Relaxed structures: Sc2BC2

One point defect at a time was put into Sc2BC2: C vacancy; Sc vacancy; He interstitial. The perfect cell has 25 atoms. Its lattice was held, and the atoms relaxed.

A neutral C vacancy in Sc2BC2 (I4/mmm), 25-atom cell, relaxed in r2SCAN (VASP):
{"group": "I4", "cell": {"a": 7.469, "c": 10.671}, "sites": [["B", "2a", 0, 0, 0.4043], ["B", "8c", 0.1037, 0.6981, 0.901], ["C", "2a", 0, 0, 0.5412], ["C", "8c", 0.0983, 0.7018, 0.0403], ["C", "8c", 0.1017, 0.6983, 0.7611], ["Sc", "2a", 0, 0, 0.0309], ["Sc", "2a", 0, 0, 0.7479], ["Sc", "8c", 0.1007, 0.7, 0.5517], ["Sc", "8c", 0.1035, 0.6931, 0.2499]]}

A neutral C vacancy in Sc2BC2 (I4/mmm), 25-atom cell, relaxed in PBEsol (VASP):
{"group": "I4", "cell": {"a": 7.381, "c": 10.61}, "sites": [["B", "2a", 0, 0, 0.403], ["B", "8c", 0.1032, 0.6986, 0.9009], ["C", "2a", 0, 0, 0.5409], ["C", "8c", 0.0985, 0.7019, 0.0417], ["C", "8c", 0.1017, 0.6986, 0.7598], ["Sc", "2a", 0, 0, 0.0315], ["Sc", "2a", 0, 0, 0.7487], ["Sc", "8c", 0.1006, 0.6997, 0.5511], ["Sc", "8c", 0.1033, 0.6935, 0.2505]]}

A neutral Sc vacancy in Sc2BC2 (I4/mmm), 25-atom cell, relaxed in r2SCAN (VASP):
{"group": "I4", "cell": {"a": 7.469, "c": 10.671}, "sites": [["B", "2a", 0, 0, 0.4223], ["B", "8c", 0.1029, 0.6906, 0.8971], ["C", "2a", 0, 0, 0.2882], ["C", "2a", 0, 0, 0.5577], ["C", "8c", 0.1021, 0.698, 0.7588], ["C", "8c", 0.1055, 0.6865, 0.032], ["Sc", "2a", 0, 0, 0.7643], ["Sc", "8c", 0.0971, 0.7043, 0.2406], ["Sc", "8c", 0.1061, 0.7019, 0.5506]]}

A neutral Sc vacancy in Sc2BC2 (I4/mmm), 25-atom cell, relaxed in PBEsol (VASP):
{"group": "I4", "cell": {"a": 7.381, "c": 10.61}, "sites": [["B", "2a", 0, 0, 0.4213], ["B", "8c", 0.1026, 0.6898, 0.897], ["C", "2a", 0, 0, 0.2855], ["C", "2a", 0, 0, 0.5584], ["C", "8c", 0.1019, 0.6981, 0.7573], ["C", "8c", 0.1044, 0.6877, 0.0334], ["Sc", "2a", 0, 0, 0.7651], ["Sc", "8c", 0.0976, 0.7038, 0.2423], ["Sc", "8c", 0.1063, 0.702, 0.5495]]}

A neutral He interstitial in Sc2BC2 (I4/mmm), 25-atom cell, relaxed in r2SCAN (VASP):
26
Lattice="3.3402 -6.6803 0 6.6803 3.3402 0 1.6701 5.0102 5.3355" pbc="T T T"
He 5.004 -4.556 0.062
B 3.236 -3.28 0.062
B 6.785 -3.281 0.062
B 3.351 -0.046 0.062
B 6.692 -0.027 0.062
B 6.658 3.304 0.062
C 3.339 -3.354 1.535
C 6.686 -3.36 1.534
C 3.337 -0.015 1.538
C 6.674 -0.018 1.524
C 6.687 3.324 1.54
Sc 5.006 -1.706 1.671
Sc 8.368 -1.69 1.671
Sc 4.998 1.653 1.682
Sc 8.349 1.66 1.686
Sc 1.671 1.604 1.827
Sc 6.682 -0.066 3.633
Sc 3.358 -0.02 3.788
Sc 10.009 -0.017 3.778
Sc 3.339 3.33 3.774
Sc 6.676 3.304 3.789
C 5.016 -1.686 3.92
C 5.009 1.656 3.925
C 8.356 1.65 3.926
C 5.007 4.995 3.922
C 8.344 4.992 3.936

A neutral He interstitial in Sc2BC2 (I4/mmm), 25-atom cell, relaxed in PBEsol (VASP):
26
Lattice="3.3008 -6.6017 0 6.6017 3.3008 0 1.6504 4.9512 5.305" pbc="T T T"
He 4.941 -4.437 0.062
B 3.179 -3.233 0.062
B 6.723 -3.238 0.062
B 3.31 -0.052 0.062
B 6.617 -0.028 0.062
B 6.578 3.262 0.062
C 3.299 -3.317 1.539
C 6.608 -3.323 1.538
C 3.299 -0.02 1.544
C 6.596 -0.021 1.529
C 6.607 3.28 1.546
Sc 4.948 -1.686 1.655
Sc 8.268 -1.672 1.656
Sc 4.942 1.63 1.665
Sc 8.249 1.635 1.67
Sc 1.652 1.58 1.798
Sc 6.604 -0.07 3.631
Sc 3.317 -0.021 3.773
Sc 9.894 -0.021 3.764
Sc 3.298 3.285 3.759
Sc 6.599 3.265 3.774
C 4.956 -1.671 3.883
C 4.95 1.635 3.889
C 8.258 1.628 3.89
C 4.949 4.931 3.885
C 8.246 4.93 3.9
